Relaxed structures: Ga3AlN2P2

In Ga3AlN2P2, one N atom in 8 (next to 3 Al and 1 Ga) was replaced by C, O or S. All runs used one cell of 32 atoms, in which the atoms and the lattice relaxed.

C substituting for N (next to 3 Al and 1 Ga) in Ga3AlN2P2 (P3m1), 1 in 8, spin-polarized, relaxed in PBEsol (VASP):
{"group": "P3m1", "cell": {"a": 6.914, "c": 11.786}, "sites": [["Al", "1c", "2/3", "1/3", 0.9772], ["Al", "3d", 0.1659, 0.3318, 0.9788], ["C", "1a", 0, 0, 0.9427], ["Ga", "1a", 0, 0, 0.2708], ["Ga", "1a", 0, 0, 0.777], ["Ga", "1c", "2/3", "1/3", 0.4872], ["Ga", "3d", 0.0032, 0.5016, 0.7735], ["Ga", "3d", 0.1668, 0.3335, 0.4849], ["Ga", "3d", 0.5005, 0.001, 0.2734], ["N", "1a", 0, 0, 0.4372], ["N", "3d", 0.0015, 0.5008, 0.9402], ["N", "3d", 0.5009, 0.0019, 0.4388], ["P", "1c", "2/3", "1/3", 0.1816], ["P", "1c", "2/3", "1/3", 0.688], ["P", "3d", 0.1654, 0.3308, 0.6837], ["P", "3d", 0.1681, 0.3362, 0.1837]]}

O substituting for N (next to 3 Al and 1 Ga) in Ga3AlN2P2 (P3m1), 1 in 8, relaxed in PBEsol (VASP):
32
Lattice="3.6039 -6.1155 -0.01 -7.0981 0.0633 0.01 0.0165 -0.0095 -11.5595" pbc="T T T"
Al -4.846 -3.257 -11.449
Al 0.062 -6.091 -11.331
Al 3.575 -6.105 -11.326
Al -1.773 -3.01 -11.316
N -1.714 -5.066 -10.879
N 1.887 -5.124 -10.879
N -3.467 -2.04 -10.869
O -0.387 -1.797 -10.81
Ga -1.705 -5.071 -8.919
Ga 1.824 -5.069 -8.905
Ga -3.546 -2.012 -8.895
Ga -0.077 -1.976 -8.853
P 0.056 -6.088 -7.967
P 1.724 -3.016 -8.007
P -3.502 -5.997 -7.927
P -1.801 -3.051 -7.927
Ga -3.486 -6.055 -5.555
Ga 1.796 -3.057 -5.594
Ga -1.743 -3.036 -5.555
Ga -3.541 0.024 -5.566
N -1.715 -5.065 -5.058
N 1.82 -5.089 -5.079
N -3.53 -1.999 -5.07
N 0.019 -2.031 -5.055
Ga -1.709 -5.068 -3.096
Ga 1.823 -5.091 -3.119
Ga -3.528 -2 -3.109
Ga -0.017 -2.01 -3.092
P -3.503 -6.029 -2.117
P -1.774 -3.035 -2.117
P 1.772 -3.043 -2.149
P -3.549 0.029 -2.117

S substituting for N (next to 3 Al and 1 Ga) in Ga3AlN2P2 (P3m1), 1 in 8, relaxed in PBEsol (VASP):
{"group": "P3m1", "cell": {"a": 7.096, "c": 11.69}, "sites": [["Al", "1c", "2/3", "1/3", 0.9805], ["Al", "3d", 0.193, 0.386, 0.9903], ["Ga", "1a", 0, 0, 0.2695], ["Ga", "1a", 0, 0, 0.74], ["Ga", "1c", "2/3", "1/3", 0.4844], ["Ga", "3d", 0.1679, 0.3357, 0.4807], ["Ga", "3d", 0.5006, 0.0012, 0.7725], ["Ga", "3d", 0.5016, 0.0032, 0.2711], ["N", "1a", 0, 0, 0.4385], ["N", "3d", 0.0037, 0.5018, 0.942], ["N", "3d", 0.501, 0.002, 0.4385], ["P", "1c", "2/3", "1/3", 0.1843], ["P", "1c", "2/3", "1/3", 0.6909], ["P", "3d", 0.1679, 0.3358, 0.1893], ["P", "3d", 0.1728, 0.3455, 0.6838], ["S", "1a", 0, 0, 0.9403]]}
